Relaxed structures: GaN

The crystal structure of GaN at 10 GPa was changed from P63/mmc to zinc blende, wurtzite, WC type or rocksalt. The composition was held, and the atoms and the lattice relaxed at 10 GPa within each structure's symmetry.

GaN (F-43m), at 10 GPa, relaxed in PBEsol (VASP):
{"group": "F-43m", "cell": {"a": 4.426}, "sites": [["Ga", "4a", 0, 0, 0], ["N", "4d", 0.25, 0.25, 0.75]]}

GaN (P63mc), at 10 GPa, relaxed in PBEsol (VASP):
{"group": "P6_3mc", "cell": {"a": 3.131, "c": 5.103}, "sites": [["Ga", "2b", "1/3", "2/3", 0.0018], ["N", "2b", "1/3", "2/3", 0.3782]]}

GaN (P-6m2), at 10 GPa, relaxed in PBEsol (VASP):
{"group": "P-6m2", "cell": {"a": 2.891, "c": 2.624}, "sites": [["Ga", "1a", 0, 0, 0], ["N", "1d", "1/3", "2/3", 0.5]]}

GaN (Fm-3m), at 10 GPa, relaxed in PBEsol (VASP):
{"group": "Fm-3m", "cell": {"a": 4.168}, "sites": [["Ga", "4b", 0, 0, 0.5], ["N", "4a", 0, 0, 0]]}
